Relaxed structures: MgSnZn2O4

Hydrostatic pressure was applied to MgSnZn2O4. The atoms and the lattice relaxed at each pressure.

MgSnZn2O4 (P-42m), at 4 GPa, relaxed in PBE (VASP):
{"group": "P-42m", "cell": {"a": 4.808, "c": 4.684}, "sites": [["Mg", "1a", 0, 0, 0], ["O", "4n", 0.2282, 0.2282, 0.732], ["Sn", "1d", 0.5, 0.5, 0], ["Zn", "2f", 0, 0.5, 0.5]]}

MgSnZn2O4 (P-42m), at 8 GPa, relaxed in PBE (VASP):
{"group": "P-42m", "cell": {"a": 4.767, "c": 4.62}, "sites": [["Mg", "1a", 0, 0, 0], ["O", "4n", 0.2277, 0.2277, 0.7317], ["Sn", "1d", 0.5, 0.5, 0], ["Zn", "2f", 0, 0.5, 0.5]]}

MgSnZn2O4 (P-42m), at 12 GPa, relaxed in PBE (VASP):
{"group": "P-42m", "cell": {"a": 4.734, "c": 4.558}, "sites": [["Mg", "1a", 0, 0, 0], ["O", "4n", 0.2273, 0.2273, 0.7314], ["Sn", "1d", 0.5, 0.5, 0], ["Zn", "2f", 0, 0.5, 0.5]]}
